Relaxed structures: CaAg2Ga2

Films of CaAg2Ga2 with (100) faces were cut to different thicknesses. Each has the bulk's composition, and bare surfaces. The in-plane lattice was held at the bulk's, and all atoms relaxed.

The (100) surface of CaAg2Ga2 (P4/nmm), 4.3 Å film, relaxed in PBEsol:
10
Lattice="4.281 0 0 0 10.9423 0 0 0 15.1412" pbc="T T F"
Ga 2.14 5.724 6.343
Ga 0 1.628 6.36
Ag 0 4.204 6.358
Ag 2.14 0.252 6.755
Ca 0 7.969 6.789
Ca 2.14 2.973 8.353
Ag 0 10.691 8.386
Ga 0 5.219 8.799
Ag 2.14 6.738 8.783
Ga 2.14 9.314 8.781

The (100) surface of CaAg2Ga2 (P4/nmm), 6.4 Å film, relaxed in PBEsol:
15
Lattice="4.281 0 0 0 10.9423 0 0 0 17.2824" pbc="T T F"
Ag 0 4.04 6.443
Ga 2.14 5.499 6.428
Ga 0 1.501 6.539
Ag 2.14 0.118 6.745
Ca 0 8.097 6.72
Ca 2.14 2.822 8.641
Ga 0 5.432 8.641
Ag 2.14 6.871 8.641
Ga 2.14 9.349 8.641
Ag 0 10.845 8.641
Ag 2.14 0.118 10.537
Ca 0 8.097 10.562
Ga 0 1.501 10.744
Ag 0 4.04 10.84
Ga 2.14 5.499 10.854

The (100) surface of CaAg2Ga2 (P4/nmm), 8.6 Å film, relaxed in PBEsol:
20
Lattice="4.281 0 0 0 10.9423 0 0 0 19.4236" pbc="T T F"
Ag 0 3.961 6.311
Ga 2.14 5.543 6.411
Ga 0 1.392 6.504
Ag 2.14 0 6.799
Ca 0 8.136 6.773
Ca 2.14 2.845 8.51
Ga 0 5.392 8.48
Ag 2.14 6.829 8.705
Ag 0 10.827 8.71
Ga 2.14 9.313 8.822
Ga 0 1.629 10.602
Ag 2.14 0.115 10.713
Ag 0 4.113 10.718
Ga 2.14 5.551 10.944
Ca 0 8.097 10.914
Ag 0 0 12.625
Ca 2.14 2.807 12.651
Ga 2.14 9.55 12.919
Ga 0 5.4 13.012
Ag 2.14 6.981 13.112
